Relaxed structures: K5AuO2I2

Hydrostatic pressure was applied to K5AuO2I2. The atoms and the lattice relaxed at each pressure.

K5AuO2I2 (Pbam), relaxed in PBEsol (Quantum ESPRESSO):
{"group": "Pbam", "cell": {"a": 7.126, "b": 13.892, "c": 5.455}, "sites": [["Au", "2a", 0, 0, 0], ["I", "4h", 0.1531, 0.3552, 0.5], ["K", "2c", 0, 0.5, 0], ["K", "4g", 0.0988, 0.7612, 0], ["K", "4h", 0.1693, 0.1013, 0.5], ["O", "4g", 0.1829, 0.111, 0]]}

K5AuO2I2 (Pbam), at 1 GPa, relaxed in PBEsol (Quantum ESPRESSO):
{"group": "Pbam", "cell": {"a": 7.03, "b": 13.746, "c": 5.385}, "sites": [["Au", "2a", 0, 0, 0], ["I", "4h", 0.1569, 0.3559, 0.5], ["K", "2c", 0, 0.5, 0], ["K", "4g", 0.0952, 0.7606, 0], ["K", "4h", 0.1707, 0.1017, 0.5], ["O", "4g", 0.1859, 0.1115, 0]]}

K5AuO2I2 (Pbam), at 2 GPa, relaxed in PBEsol (Quantum ESPRESSO):
{"group": "Pbam", "cell": {"a": 6.952, "b": 13.624, "c": 5.323}, "sites": [["Au", "2a", 0, 0, 0], ["I", "4h", 0.1596, 0.3564, 0.5], ["K", "2c", 0, 0.5, 0], ["K", "4g", 0.0924, 0.7603, 0], ["K", "4h", 0.1717, 0.1021, 0.5], ["O", "4g", 0.1883, 0.112, 0]]}

K5AuO2I2 (Pbam), at 4 GPa, relaxed in PBEsol (Quantum ESPRESSO):
{"group": "Pbam", "cell": {"a": 6.83, "b": 13.425, "c": 5.222}, "sites": [["Au", "2a", 0, 0, 0], ["I", "4h", 0.1638, 0.3573, 0.5], ["K", "2c", 0, 0.5, 0], ["K", "4g", 0.0878, 0.7598, 0], ["K", "4h", 0.1737, 0.1028, 0.5], ["O", "4g", 0.1921, 0.1128, 0]]}
